Relaxed structures: Sc2Ru3Co

In Sc2Ru3Co, one Co atom in 4 was replaced by Fe, Ni or Au. All runs used one cell of 24 atoms, in which the atoms and the lattice relaxed.

Fe substituting for Co in Sc2Ru3Co (R-3m), 1 in 4, spin-polarized, relaxed in r2SCAN:
{"group": "R-3m", "cell": {"a": 10.306, "c": 12.223}, "sites": [["Co", "9e", 0, 0.5, 0], ["Fe", "3a", 0, 0, 0], ["Ru", "18g", 0, 0.2497, 0.5], ["Ru", "18h", 0.0842, 0.1684, 0.1655], ["Sc", "6c", 0, 0, 0.3751], ["Sc", "18h", 0.0023, 0.5011, 0.3753]]}

Fe substituting for Co in Sc2Ru3Co (R-3m), 1 in 4, spin-polarized, relaxed in PBEsol:
{"group": "R-3m", "cell": {"a": 10.172, "c": 12.189}, "sites": [["Co", "9e", 0, 0.5, 0], ["Fe", "3a", 0, 0, 0], ["Ru", "18g", 0, 0.2488, 0.5], ["Ru", "18h", 0.0839, 0.1677, 0.1657], ["Sc", "6c", 0, 0, 0.3746], ["Sc", "18h", 0.0017, 0.5008, 0.3753]]}

Ni substituting for Co in Sc2Ru3Co (R-3m), 1 in 4, spin-polarized, relaxed in r2SCAN:
{"group": "R-3m", "cell": {"a": 10.239, "c": 12.317}, "sites": [["Co", "9e", 0, 0.5, 0], ["Ni", "3a", 0, 0, 0], ["Ru", "18g", 0, 0.2507, 0.5], ["Ru", "18h", 0.0831, 0.1662, 0.1672], ["Sc", "6c", 0, 0, 0.376], ["Sc", "18h", 0.0005, 0.5003, 0.6245]]}

Ni substituting for Co in Sc2Ru3Co (R-3m), 1 in 4, spin-polarized, relaxed in PBEsol:
{"group": "R-3m", "cell": {"a": 10.114, "c": 12.294}, "sites": [["Co", "9e", 0, 0.5, 0], ["Ni", "3a", 0, 0, 0], ["Ru", "18g", 0, 0.2501, 0.5], ["Ru", "18h", 0.0832, 0.1665, 0.1678], ["Sc", "6c", 0, 0, 0.376], ["Sc", "18h", 0.0005, 0.5002, 0.3753]]}

Au substituting for Co in Sc2Ru3Co (R-3m), 1 in 4, spin-polarized, relaxed in r2SCAN:
{"group": "R-3m", "cell": {"a": 10.259, "c": 12.539}, "sites": [["Au", "3a", 0, 0, 0], ["Co", "9e", 0, 0.5, 0], ["Ru", "18g", 0, 0.2509, 0.5], ["Ru", "18h", 0.084, 0.168, 0.1747], ["Sc", "6c", 0, 0, 0.379], ["Sc", "18h", 0.0034, 0.5017, 0.3758]]}

Au substituting for Co in Sc2Ru3Co (R-3m), 1 in 4, spin-polarized, relaxed in PBEsol:
{"group": "R-3m", "cell": {"a": 10.134, "c": 12.513}, "sites": [["Au", "3a", 0, 0, 0], ["Co", "9e", 0, 0.5, 0], ["Ru", "18g", 0, 0.2503, 0.5], ["Ru", "18h", 0.0841, 0.1682, 0.1752], ["Sc", "6c", 0, 0, 0.3788], ["Sc", "18h", 0.0039, 0.502, 0.3756]]}
